Relaxed structures: Cr23C6

In Cr23C6, one Cr atom in 23 (12-fold site) was replaced by V, Fe or W. All runs used one cell of 29 atoms, in which the atoms and the lattice relaxed.

Cr23C6 (Fm-3m), relaxed in MS0 (VASP):
{"group": "Fm-3m", "cell": {"a": 10.432}, "sites": [["C", "24e", 0, 0, 0.2785], ["Cr", "4a", 0, 0, 0], ["Cr", "8c", 0.25, 0.25, 0.25], ["Cr", "32f", 0.12, 0.12, 0.38], ["Cr", "48h", 0, 0.1713, 0.1713]]}

Cr23C6 (Fm-3m), relaxed in r2SCAN+rVV10 (our DFT code):
{"group": "Fm-3m", "cell": {"a": 10.46}, "sites": [["C", "24e", 0, 0, 0.2779], ["Cr", "4a", 0, 0, 0], ["Cr", "8c", 0.25, 0.25, 0.25], ["Cr", "32f", 0.1193, 0.1193, 0.3807], ["Cr", "48h", 0, 0.1702, 0.1702]]}

Cr23C6 (Fm-3m), relaxed in HSE06 (our DFT code):
{"group": "Fm-3m", "cell": {"a": 10.395}, "sites": [["C", "24e", 0, 0, 0.2779], ["Cr", "4a", 0, 0, 0], ["Cr", "8c", 0.25, 0.25, 0.25], ["Cr", "32f", 0.1193, 0.1193, 0.3807], ["Cr", "48h", 0, 0.1717, 0.1717]]}

V substituting for Cr (12-fold site) in Cr23C6 (Fm-3m), 1 in 23, relaxed in r2SCAN (our DFT code):
{"group": "Fm-3m", "cell": {"a": 10.497}, "sites": [["C", "24e", 0, 0, 0.2763], ["Cr", "8c", 0.25, 0.25, 0.25], ["Cr", "32f", 0.1191, 0.1191, 0.3809], ["Cr", "48h", 0, 0.1723, 0.1723], ["V", "4a", 0, 0, 0]]}

V substituting for Cr (12-fold site) in Cr23C6 (Fm-3m), 1 in 23, relaxed in PBEsol (our DFT code):
{"group": "Fm-3m", "cell": {"a": 10.448}, "sites": [["C", "24e", 0, 0, 0.2751], ["Cr", "8c", 0.25, 0.25, 0.25], ["Cr", "32f", 0.1185, 0.1185, 0.3815], ["Cr", "48h", 0, 0.1718, 0.1718], ["V", "4a", 0, 0, 0]]}

V substituting for Cr (12-fold site) in Cr23C6 (Fm-3m), 1 in 23, relaxed in MS0 (VASP):
{"group": "Fm-3m", "cell": {"a": 10.451}, "sites": [["C", "24e", 0, 0, 0.2762], ["Cr", "8c", 0.25, 0.25, 0.25], ["Cr", "32f", 0.1198, 0.1198, 0.3802], ["Cr", "48h", 0, 0.1739, 0.1739], ["V", "4a", 0, 0, 0]]}

V substituting for Cr (12-fold site) in Cr23C6 (Fm-3m), 1 in 23, relaxed in r2SCAN+rVV10 (our DFT code):
{"group": "Fm-3m", "cell": {"a": 10.476}, "sites": [["C", "24e", 0, 0, 0.2763], ["Cr", "8c", 0.25, 0.25, 0.25], ["Cr", "32f", 0.1191, 0.1191, 0.3809], ["Cr", "48h", 0, 0.1723, 0.1723], ["V", "4a", 0, 0, 0]]}

V substituting for Cr (12-fold site) in Cr23C6 (Fm-3m), 1 in 23, relaxed in HSE06 (our DFT code):
{"group": "Fm-3m", "cell": {"a": 10.412}, "sites": [["C", "24e", 0, 0, 0.2756], ["Cr", "8c", 0.25, 0.25, 0.25], ["Cr", "32f", 0.1192, 0.1192, 0.3808], ["Cr", "48h", 0, 0.1742, 0.1742], ["V", "4a", 0, 0, 0]]}

Fe substituting for Cr (12-fold site) in Cr23C6 (Fm-3m), 1 in 23, relaxed in r2SCAN (our DFT code):
{"group": "Fm-3m", "cell": {"a": 10.468}, "sites": [["C", "24e", 0, 0, 0.2793], ["Cr", "8c", 0.25, 0.25, 0.25], ["Cr", "32f", 0.1195, 0.1195, 0.3805], ["Cr", "48h", 0, 0.1669, 0.1669], ["Fe", "4a", 0, 0, 0]]}

Fe substituting for Cr (12-fold site) in Cr23C6 (Fm-3m), 1 in 23, relaxed in PBEsol (our DFT code):
{"group": "Fm-3m", "cell": {"a": 10.421}, "sites": [["C", "24e", 0, 0, 0.2776], ["Cr", "8c", 0.25, 0.25, 0.25], ["Cr", "32f", 0.1192, 0.1192, 0.3808], ["Cr", "48h", 0, 0.1672, 0.1672], ["Fe", "4a", 0, 0, 0]]}

Fe substituting for Cr (12-fold site) in Cr23C6 (Fm-3m), 1 in 23, relaxed in MS0 (VASP):
{"group": "Fm-3m", "cell": {"a": 10.421}, "sites": [["C", "24e", 0, 0, 0.2803], ["Cr", "8c", 0.25, 0.25, 0.25], ["Cr", "32f", 0.1202, 0.1202, 0.3798], ["Cr", "48h", 0, 0.1669, 0.1669], ["Fe", "4a", 0, 0, 0]]}

Fe substituting for Cr (12-fold site) in Cr23C6 (Fm-3m), 1 in 23, relaxed in r2SCAN+rVV10 (our DFT code):
{"group": "Fm-3m", "cell": {"a": 10.447}, "sites": [["C", "24e", 0, 0, 0.2792], ["Cr", "8c", 0.25, 0.25, 0.25], ["Cr", "32f", 0.1196, 0.1196, 0.3804], ["Cr", "48h", 0, 0.1671, 0.1671], ["Fe", "4a", 0, 0, 0]]}

Fe substituting for Cr (12-fold site) in Cr23C6 (Fm-3m), 1 in 23, relaxed in HSE06 (our DFT code):
{"group": "Fm-3m", "cell": {"a": 10.384}, "sites": [["C", "24e", 0, 0, 0.2798], ["Cr", "8c", 0.25, 0.25, 0.25], ["Cr", "32f", 0.1191, 0.1191, 0.3809], ["Cr", "48h", 0, 0.1661, 0.1661], ["Fe", "4a", 0, 0, 0]]}

W substituting for Cr (12-fold site) in Cr23C6 (Fm-3m), 1 in 23, relaxed in r2SCAN (our DFT code):
{"group": "Fm-3m", "cell": {"a": 10.534}, "sites": [["C", "24e", 0, 0, 0.2778], ["Cr", "8c", 0.25, 0.25, 0.25], ["Cr", "32f", 0.1192, 0.1192, 0.3808], ["Cr", "48h", 0, 0.1733, 0.1733], ["W", "4a", 0, 0, 0]]}

W substituting for Cr (12-fold site) in Cr23C6 (Fm-3m), 1 in 23, relaxed in PBEsol (our DFT code):
{"group": "Fm-3m", "cell": {"a": 10.486}, "sites": [["C", "24e", 0, 0, 0.2762], ["Cr", "8c", 0.25, 0.25, 0.25], ["Cr", "32f", 0.1186, 0.1186, 0.3814], ["Cr", "48h", 0, 0.1729, 0.1729], ["W", "4a", 0, 0, 0]]}

W substituting for Cr (12-fold site) in Cr23C6 (Fm-3m), 1 in 23, relaxed in MS0 (VASP):
{"group": "Fm-3m", "cell": {"a": 10.486}, "sites": [["C", "24e", 0, 0, 0.2786], ["Cr", "8c", 0.25, 0.25, 0.25], ["Cr", "32f", 0.1202, 0.1202, 0.3798], ["Cr", "48h", 0, 0.1744, 0.1744], ["W", "4a", 0, 0, 0]]}

W substituting for Cr (12-fold site) in Cr23C6 (Fm-3m), 1 in 23, relaxed in r2SCAN+rVV10 (our DFT code):
{"group": "Fm-3m", "cell": {"a": 10.514}, "sites": [["C", "24e", 0, 0, 0.2776], ["Cr", "8c", 0.25, 0.25, 0.25], ["Cr", "32f", 0.1192, 0.1192, 0.3808], ["Cr", "48h", 0, 0.1734, 0.1734], ["W", "4a", 0, 0, 0]]}

W substituting for Cr (12-fold site) in Cr23C6 (Fm-3m), 1 in 23, relaxed in HSE06 (our DFT code):
{"group": "Fm-3m", "cell": {"a": 10.452}, "sites": [["C", "24e", 0, 0, 0.2777], ["Cr", "8c", 0.25, 0.25, 0.25], ["Cr", "32f", 0.1198, 0.1198, 0.3802], ["Cr", "48h", 0, 0.1752, 0.1752], ["W", "4a", 0, 0, 0]]}
